Relaxed structures: Ga4BAs4Sb

Films of Ga4BAs4Sb with (11-20) faces were cut to different thicknesses. Each has the bulk's composition, and bare surfaces. Indices refer to the conventional cell of the ordered crystal (R3m). The in-plane lattice was held at the bulk's, and all atoms relaxed.

The (11-20) surface of Ga4BAs4Sb (R3m), 3.9 Å film, relaxed in r2SCAN:
20
Lattice="16.4225 -0.0092 0 -0.9529 6.799 0 0 0 14.9732" pbc="T T F"
Sb 4.039 1.482 5.921
As 7.017 4.468 6.232
As 0.13 5.316 6.234
As 10.981 0.45 6.336
As 13.394 2.771 6.974
Ga 6.276 2.306 7.096
Ga 9.163 5.144 7.159
Ga 2.25 6.098 7.168
B 12.75 0.832 7.256
Ga 15.692 3.379 7.43
Ga 15.215 6.778 7.543
B 12.274 4.232 7.717
Ga 9.64 1.745 7.815
Ga 2.727 2.698 7.806
Ga 5.799 5.706 7.877
As 12.917 6.171 7.999
As 10.505 3.85 8.637
As 7.494 1.069 8.741
As 0.606 1.916 8.74
Sb 3.562 4.881 9.052

The (11-20) surface of Ga4BAs4Sb (R3m), 3.9 Å film, relaxed in PBEsol:
20
Lattice="16.4175 0.0004 0 -0.9486 6.7686 0 0 0 14.9732" pbc="T T F"
Sb 4.052 1.467 5.923
As 7.03 4.44 6.214
As 0.134 5.3 6.22
As 10.986 0.456 6.312
As 13.381 2.764 6.971
Ga 6.271 2.301 7.123
Ga 9.164 5.131 7.171
Ga 2.246 6.076 7.187
B 12.739 0.836 7.256
Ga 15.683 3.381 7.429
Ga 15.209 6.765 7.544
B 12.265 4.22 7.717
Ga 9.639 1.747 7.802
Ga 2.721 2.692 7.786
Ga 5.797 5.685 7.85
As 12.906 6.148 8.002
As 10.512 3.84 8.661
As 7.504 1.056 8.759
As 0.608 1.916 8.753
Sb 3.578 4.852 9.05

The (11-20) surface of Ga4BAs4Sb (R3m), 5.9 Å film, relaxed in r2SCAN:
30
Lattice="16.4225 -0.0092 0 -0.9529 6.799 0 0 0 16.9465" pbc="T T F"
Sb 3.847 1.795 5.939
As 6.913 4.609 6.222
As -0.189 5.699 6.197
As 10.999 0.477 6.359
Ga 2.162 6.197 6.647
Ga 6.303 2.331 6.771
Ga 9.21 5.083 6.844
Ga 15.82 3.47 6.955
As 13.443 2.733 7.217
B 12.605 0.76 7.606
As 7.44 1.023 8.473
Ga 9.921 1.222 8.473
As 0.65 2.027 8.473
Ga 3.1 2.332 8.473
As 10.38 3.684 8.473
B 12.387 4.107 8.473
Sb 3.521 4.934 8.473
Ga 6.151 5.36 8.473
As 12.951 6.133 8.473
Ga 15.397 6.411 8.473
B 12.605 0.76 9.34
As 13.443 2.733 9.729
Ga 15.82 3.47 9.991
Ga 9.21 5.083 10.102
Ga 6.303 2.331 10.175
Ga 2.162 6.197 10.3
As 10.999 0.477 10.587
As 6.913 4.609 10.724
As -0.189 5.699 10.749
Sb 3.847 1.795 11.008

The (11-20) surface of Ga4BAs4Sb (R3m), 5.9 Å film, relaxed in PBEsol:
30
Lattice="16.4175 0.0004 0 -0.9486 6.7686 0 0 0 16.9465" pbc="T T F"
Sb 3.846 1.805 5.944
As 6.906 4.606 6.212
As -0.193 5.699 6.195
As 11.012 0.489 6.346
Ga 2.163 6.184 6.675
Ga 6.296 2.334 6.797
Ga 9.204 5.071 6.859
Ga 15.814 3.478 6.97
As 13.428 2.723 7.214
B 12.608 0.76 7.599
As 7.453 1.012 8.473
Ga 9.943 1.193 8.473
As 0.654 2.009 8.473
Ga 3.11 2.284 8.473
As 10.378 3.657 8.473
B 12.377 4.085 8.473
Sb 3.53 4.892 8.473
Ga 6.165 5.317 8.473
As 12.94 6.108 8.473
Ga 15.394 6.374 8.473
B 12.608 0.76 9.348
As 13.428 2.723 9.733
Ga 15.814 3.478 9.976
Ga 6.296 2.334 10.15
Ga 9.204 5.071 10.088
Ga 2.163 6.184 10.272
As 11.012 0.489 10.601
As 6.906 4.606 10.734
As -0.193 5.699 10.751
Sb 3.846 1.805 11.002

The (11-20) surface of Ga4BAs4Sb (R3m), 7.9 Å film, relaxed in r2SCAN:
40
Lattice="16.4225 -0.0092 0 -0.9529 6.799 0 0 0 18.9197" pbc="T T F"
Sb 3.851 1.764 5.791
As 7.031 4.526 6.19
As -0.294 5.719 6.196
As 11.079 0.443 6.318
Ga 2.041 6.264 6.696
Ga 6.273 2.287 6.793
As 13.197 2.876 6.875
Ga 9.298 5.03 6.92
Ga 15.534 3.531 7.08
B 12.817 0.823 7.292
Ga 2.909 2.473 8.194
Ga 9.93 1.34 8.324
Ga 6.123 5.373 8.32
Ga 15.351 6.62 8.358
As 7.495 0.998 8.463
As 0.478 2.201 8.521
Sb 3.493 4.997 8.46
As 10.452 3.712 8.575
B 12.507 3.977 8.602
As 12.865 6.339 8.563
As 10.929 0.312 10.344
B 12.984 0.578 10.317
As 13.341 2.939 10.357
As 0.001 5.601 10.398
Sb 3.97 1.598 10.459
As 7.018 4.397 10.456
Ga 6.599 1.974 10.6
Ga 15.828 3.221 10.562
Ga 9.454 4.739 10.595
Ga 2.433 5.872 10.726
B 12.341 4.223 11.627
Ga 16.011 0.132 11.84
Ga 9.774 1.631 11.999
As 12.72 6.275 12.045
Ga 5.796 5.686 12.127
Ga 2.518 2.865 12.223
As 10.602 3.842 12.602
As 7.508 1.126 12.729
As 0.183 2.319 12.724
Sb 3.375 5.163 13.129

The (11-20) surface of Ga4BAs4Sb (R3m), 7.9 Å film, relaxed in PBEsol:
40
Lattice="16.4175 0.0004 0 -0.9486 6.7686 0 0 0 18.9197" pbc="T T F"
Sb 3.856 1.755 5.783
As 7.029 4.522 6.18
As -0.292 5.7 6.19
As 11.094 0.467 6.311
Ga 2.042 6.242 6.727
Ga 6.26 2.292 6.812
As 13.178 2.86 6.912
Ga 9.293 5.032 6.936
Ga 15.522 3.535 7.109
B 12.812 0.816 7.327
Ga 2.915 2.443 8.18
Ga 9.931 1.34 8.317
Ga 6.128 5.345 8.318
Ga 15.351 6.584 8.361
As 7.494 0.998 8.47
As 0.485 2.181 8.528
Sb 3.502 4.967 8.48
As 10.457 3.708 8.585
B 12.504 3.99 8.624
As 12.863 6.297 8.578
As 10.931 0.324 10.335
B 12.978 0.606 10.296
As 13.337 2.913 10.342
Sb 3.976 1.582 10.44
As 7.02 4.382 10.45
As 0.011 5.565 10.392
Ga 6.603 1.96 10.602
Ga 15.825 3.199 10.558
Ga 9.456 4.724 10.602
Ga 2.441 5.828 10.74
B 12.338 4.201 11.593
Ga 15.996 0.15 11.811
Ga 9.767 1.648 11.984
As 12.704 6.244 12.008
Ga 5.786 5.676 12.108
Ga 2.517 2.858 12.193
As 10.619 3.851 12.609
As 7.503 1.138 12.74
As 0.183 2.316 12.73
Sb 3.382 5.139 13.136
